Relaxed structures: WMoS3Se

In WMoS3Se, every W atom was replaced by Nb or Re. Each began in the structure of WMoS3Se, and the atoms and the lattice relaxed within its symmetry.

NbMoS3Se (P3m1), relaxed in rev-vdW-DF2 (VASP):
{"group": "P3m1", "cell": {"a": 3.28, "c": 12.327}, "sites": [["Mo", "1c", "2/3", "1/3", 0.7574], ["Nb", "1a", 0, 0, 0.2476], ["S", "1a", 0, 0, 0.8799], ["S", "1c", "2/3", "1/3", 0.1194], ["S", "1c", "2/3", "1/3", 0.376], ["Se", "1a", 0, 0, 0.6196]]}
